Relaxed structures: Ga2AlN3

Biaxial strain was applied to Ga2AlN3 in the (10-10) plane. Positive strain is tensile. The atoms and the rest of the lattice relaxed, so that the only stress is the imposed one.

Ga2AlN3 (P3m1), -1.2% biaxial strain in the (10-10) plane, relaxed in PBE (VASP):
{"group": "Cm", "cell": {"a": 5.562, "b": 3.15, "c": 15.334, "beta": 90.0}, "sites": [["Al", "2a", 0.0006, 0, 0.1688], ["Al", "2a", 0.3331, 0, 0.3292], ["Ga", "2a", 0.0005, 0, 0.8341], ["Ga", "2a", 0.0005, 0, 0.4949], ["Ga", "2a", 0.3327, 0, 0.6644], ["Ga", "2a", 0.3327, 0, 0.0039], ["N", "2a", 0.0018, 0, 0.6229], ["N", "2a", 0.0019, 0, 0.9621], ["N", "2a", 0.0019, 0, 0.2922], ["N", "2a", 0.3313, 0, 0.4526], ["N", "2a", 0.3313, 0, 0.7925], ["N", "2a", 0.3317, 0, 0.1323]]}

Ga2AlN3 (P3m1), +1.2% biaxial strain in the (10-10) plane, relaxed in PBE (VASP):
{"group": "Cm", "cell": {"a": 5.484, "b": 3.226, "c": 15.707, "beta": 90.0}, "sites": [["Al", "2a", 0.3335, 0, 0.6702], ["Al", "2a", 0.4995, 0.5, 0.8307], ["Ga", "2a", 0.3339, 0, 0.9957], ["Ga", "2a", 0.3339, 0, 0.3351], ["Ga", "2a", 0.4995, 0.5, 0.1655], ["Ga", "2a", 0.4996, 0.5, 0.5045], ["N", "2a", 0.3349, 0, 0.8682], ["N", "2a", 0.3352, 0, 0.208], ["N", "2a", 0.3352, 0, 0.5478], ["N", "2a", 0.4982, 0.5, 0.7083], ["N", "2a", 0.4982, 0.5, 0.0384], ["N", "2a", 0.4982, 0.5, 0.3776]]}

Ga2AlN3 (P3m1), +2.4% biaxial strain in the (10-10) plane, relaxed in PBE (VASP):
{"group": "Cm", "cell": {"a": 5.448, "b": 3.265, "c": 15.893, "beta": 90.0}, "sites": [["Al", "2a", 0.3337, 0, 0.67], ["Al", "2a", 0.4991, 0.5, 0.8305], ["Ga", "2a", 0.3344, 0, 0.9956], ["Ga", "2a", 0.3344, 0, 0.3349], ["Ga", "2a", 0.4991, 0.5, 0.1653], ["Ga", "2a", 0.4992, 0.5, 0.5044], ["N", "2a", 0.3365, 0, 0.8684], ["N", "2a", 0.337, 0, 0.2082], ["N", "2a", 0.337, 0, 0.548], ["N", "2a", 0.4965, 0.5, 0.0386], ["N", "2a", 0.4965, 0.5, 0.7085], ["N", "2a", 0.4965, 0.5, 0.3777]]}

Ga2AlN3 (P3m1), +2.4% biaxial strain in the (10-10) plane, other dimensions held, relaxed in PBE (VASP):
{"group": "Cm", "cell": {"a": 5.522, "b": 3.265, "c": 15.893, "beta": 90.0}, "sites": [["Al", "2a", 0.3335, 0, 0.6701], ["Al", "2a", 0.4995, 0.5, 0.8306], ["Ga", "2a", 0.3339, 0, 0.3351], ["Ga", "2a", 0.3339, 0, 0.9957], ["Ga", "2a", 0.4996, 0.5, 0.5046], ["Ga", "2a", 0.4996, 0.5, 0.1655], ["N", "2a", 0.3353, 0, 0.8682], ["N", "2a", 0.3356, 0, 0.5479], ["N", "2a", 0.3357, 0, 0.208], ["N", "2a", 0.4978, 0.5, 0.7083], ["N", "2a", 0.4978, 0.5, 0.0384], ["N", "2a", 0.4978, 0.5, 0.3776]]}
